Relaxed structures: NbWS2Te2

A uniaxial stress strained NbWS2Te2 along [1-100]. Positive strain is tensile. The atoms and the rest of the lattice relaxed, so that the only stress is the imposed one.

NbWS2Te2 (P3m1), relaxed in PBE+D3(BJ) (GPAW):
{"group": "P3m1", "cell": {"a": 3.386, "c": 12.866}, "sites": [["Nb", "1b", "1/3", "2/3", 0.2232], ["S", "1b", "1/3", "2/3", 0.8878], ["S", "1c", "2/3", "1/3", 0.1098], ["Te", "1b", "1/3", "2/3", 0.6273], ["Te", "1c", "2/3", "1/3", 0.3772], ["W", "1c", "2/3", "1/3", 0.7747]]}

NbWS2Te2 (P3m1), +0.8% uniaxial strain along [1-100], relaxed in PBE+D3(BJ) (GPAW):
{"group": "Cm", "cell": {"a": 5.912, "b": 3.381, "c": 12.847, "beta": 90.05}, "sites": [["Nb", "2a", 0.1671, 0.5, 0.7768], ["S", "2a", 0.1653, 0.5, 0.1124], ["S", "2a", 0.3344, 0, 0.8899], ["Te", "2a", 0.1659, 0.5, 0.3726], ["Te", "2a", 0.3344, 0, 0.623], ["W", "2a", 0.3329, 0, 0.2253]]}

NbWS2Te2 (P3m1), +1.6% uniaxial strain along [1-100], relaxed in PBE+D3(BJ) (GPAW):
{"group": "Cm", "cell": {"a": 5.959, "b": 3.376, "c": 12.826, "beta": 90.09}, "sites": [["Nb", "2a", 0.1674, 0.5, 0.7768], ["S", "2a", 0.1642, 0.5, 0.1126], ["S", "2a", 0.3352, 0, 0.8897], ["Te", "2a", 0.1652, 0.5, 0.3725], ["Te", "2a", 0.3353, 0, 0.6231], ["W", "2a", 0.3326, 0, 0.2253]]}

NbWS2Te2 (P3m1), +2.4% uniaxial strain along [1-100], relaxed in PBE+D3(BJ) (GPAW):
{"group": "Cm", "cell": {"a": 6.006, "b": 3.372, "c": 12.803, "beta": 90.09}, "sites": [["Nb", "2a", 0.1675, 0.5, 0.7769], ["S", "2a", 0.1635, 0.5, 0.1127], ["S", "2a", 0.3358, 0, 0.8896], ["Te", "2a", 0.1645, 0.5, 0.3724], ["Te", "2a", 0.3362, 0, 0.6232], ["W", "2a", 0.3325, 0, 0.2253]]}

NbWS2Te2 (P3m1), +2.4% uniaxial strain along [1-100], other dimensions held, relaxed in PBE+D3(BJ) (GPAW):
{"group": "Cm", "cell": {"a": 6.006, "b": 3.386, "c": 12.862, "beta": 90.0}, "sites": [["Nb", "2a", 0.1675, 0.5, 0.7769], ["S", "2a", 0.1642, 0.5, 0.1133], ["S", "2a", 0.3353, 0, 0.8889], ["Te", "2a", 0.1644, 0.5, 0.3716], ["Te", "2a", 0.3362, 0, 0.624], ["W", "2a", 0.3325, 0, 0.2253]]}
